PtAuSb2 (P-3m1)

PtAuSb2 was modelled from PtAuBi2 (P-3m1) by replacing Bi by Sb.

How was it computed?
We optimised the atoms and lattice with plane-wave r2SCAN in VASP, keeping the symmetry. We then ran RPA@r2SCAN (VASP) on the result. For comparison we relaxed it with the hybrid HSE06 (VASP) and PBEsol (VASP).

Computing times, on virtual CPUs of a shared Intel Xeon server
Method | k-points | One run
r2SCAN (VASP) | 10×10×7 | not given
r2SCAN (GPAW) | 10×10×7 | 1.9 min on 6 CPUs
PBEsol (VASP) | 10×10×7 | not given
rMS-RPBEl (VASP) | 10×10×7 | not given
MS2 (VASP) | 10×10×7 | not given
HSE06 (VASP) | 8×8×6 | not given
RPA@r2SCAN (VASP) | n/a | not given
One run is the wall time to compute the 4-atom cell from scratch, at fixed geometry with those k-points, plus any analysis of its bands, orbitals and charges, which differs between methods. HSE06 (VASP) takes its exact exchange from every second k-point along each axis. The RPA's time for a cell covers about twenty starts of its program, on the primitive cell and several k-meshes, which count as one run.

The RPA's numerical error is about 5 meV per atom in a crystal with a clear gap and 15 in one without, or at times three times that, so it doesn't resolve smaller differences. The Fermi velocity is from interpolated bands, which at times puts it 10 to 20% too low. HSE06 tends to make a metal's bands too wide and its moments too large, so a GGA is often nearer to measurement. The density of states is a broadened average over interpolated bands, and can be 20% or more from the value at the Fermi level itself.

Where are the atoms?
data_PtAuSb2
_symmetry_space_group_name_H-M 'P-3m1'
_symmetry_Int_Tables_number 164
_cell_length_a 4.305
_cell_length_b 4.305
_cell_length_c 5.598
_cell_angle_alpha 90
_cell_angle_beta 90
_cell_angle_gamma 120
loop_
_atom_site_label
_atom_site_fract_x
_atom_site_fract_y
_atom_site_fract_z
Pt1 0 0 0
Au1 0 0 0.5
Sb1 0.3333 0.6667 0.217

What does the calculation predict?
Formation energy (eV/atom): r2SCAN gives −0.255, HSE06 gives −0.324, PBEsol gives −0.263, RPA@r2SCAN gives −0.216
Volume per atom (Å³): r2SCAN gives 22.46, HSE06 gives 22.27, PBEsol gives 21.97
Density of states at E_F (states/eV per atom): r2SCAN gives 0.40, HSE06 gives 0.32, PBEsol gives 0.44
Highest phonon at Γ (cm⁻¹): PBEsol gives 165
Mean Fermi velocity (10⁵ m/s): r2SCAN gives 7.1, HSE06 gives 8.5, PBEsol gives 6.7

It has no band gap in r2SCAN. It has none in HSE06 either.

What is known of its stability?
At 0 K, PBEsol finds no imaginary vibration at the zone centre.